Relaxed structures: Ni4MgGe

In Ni4MgGe at 10 GPa, every Ge atom was replaced by Si, Ga, Sn or Pb. Each began in the structure of Ni4MgGe, and the atoms and the lattice relaxed at 10 GPa within its symmetry.

Ni4MgGe (P-6m2), at 10 GPa, relaxed in revPBE (SIESTA):
{"group": "P-6m2", "cell": {"a": 4.069, "c": 4.968}, "sites": [["Ge", "1b", 0, 0, 0.5], ["Mg", "1c", "1/3", "2/3", 0], ["Ni", "1a", 0, 0, 0], ["Ni", "1d", "1/3", "2/3", 0.5], ["Ni", "2i", "2/3", "1/3", 0.2517]]}

Ni4MgSi (P-6m2), at 10 GPa, relaxed in PBEsol (Quantum ESPRESSO):
{"group": "P-6m2", "cell": {"a": 3.92, "c": 4.828}, "sites": [["Mg", "1c", "1/3", "2/3", 0], ["Ni", "1a", 0, 0, 0], ["Ni", "1d", "1/3", "2/3", 0.5], ["Ni", "2i", "2/3", "1/3", 0.2561], ["Si", "1b", 0, 0, 0.5]]}

Ni4MgSi (P-6m2), at 10 GPa, relaxed in revPBE (SIESTA):
{"group": "P-6m2", "cell": {"a": 3.997, "c": 4.916}, "sites": [["Mg", "1c", "1/3", "2/3", 0], ["Ni", "1a", 0, 0, 0], ["Ni", "1d", "1/3", "2/3", 0.5], ["Ni", "2i", "2/3", "1/3", 0.2561], ["Si", "1b", 0, 0, 0.5]]}

Ni4MgGa (P-6m2), at 10 GPa, relaxed in PBEsol (Quantum ESPRESSO):
{"group": "P-6m2", "cell": {"a": 3.995, "c": 4.825}, "sites": [["Ga", "1b", 0, 0, 0.5], ["Mg", "1c", "1/3", "2/3", 0], ["Ni", "1a", 0, 0, 0], ["Ni", "1d", "1/3", "2/3", 0.5], ["Ni", "2i", "2/3", "1/3", 0.2532]]}

Ni4MgGa (P-6m2), at 10 GPa, relaxed in revPBE (SIESTA):
{"group": "P-6m2", "cell": {"a": 4.09, "c": 4.928}, "sites": [["Ga", "1b", 0, 0, 0.5], ["Mg", "1c", "1/3", "2/3", 0], ["Ni", "1a", 0, 0, 0], ["Ni", "1d", "1/3", "2/3", 0.5], ["Ni", "2i", "2/3", "1/3", 0.2523]]}

Ni4MgSn (P-6m2), at 10 GPa, relaxed in PBEsol (Quantum ESPRESSO):
{"group": "P-6m2", "cell": {"a": 4.115, "c": 4.978}, "sites": [["Mg", "1c", "1/3", "2/3", 0], ["Ni", "1a", 0, 0, 0], ["Ni", "1d", "1/3", "2/3", 0.5], ["Ni", "2i", "2/3", "1/3", 0.2461], ["Sn", "1b", 0, 0, 0.5]]}

Ni4MgSn (P-6m2), at 10 GPa, relaxed in revPBE (SIESTA):
{"group": "P-6m2", "cell": {"a": 4.209, "c": 5.09}, "sites": [["Mg", "1c", "1/3", "2/3", 0], ["Ni", "1a", 0, 0, 0], ["Ni", "1d", "1/3", "2/3", 0.5], ["Ni", "2i", "2/3", "1/3", 0.2447], ["Sn", "1b", 0, 0, 0.5]]}

Ni4MgPb (P-6m2), at 10 GPa, relaxed in PBEsol (Quantum ESPRESSO):
{"group": "P-6m2", "cell": {"a": 4.17, "c": 5.039}, "sites": [["Mg", "1c", "1/3", "2/3", 0], ["Ni", "1a", 0, 0, 0], ["Ni", "1d", "1/3", "2/3", 0.5], ["Ni", "2i", "2/3", "1/3", 0.2411], ["Pb", "1b", 0, 0, 0.5]]}

Ni4MgPb (P-6m2), at 10 GPa, relaxed in revPBE (SIESTA):
{"group": "P-6m2", "cell": {"a": 4.271, "c": 5.167}, "sites": [["Mg", "1c", "1/3", "2/3", 0], ["Ni", "1a", 0, 0, 0], ["Ni", "1d", "1/3", "2/3", 0.5], ["Ni", "2i", "2/3", "1/3", 0.2381], ["Pb", "1b", 0, 0, 0.5]]}
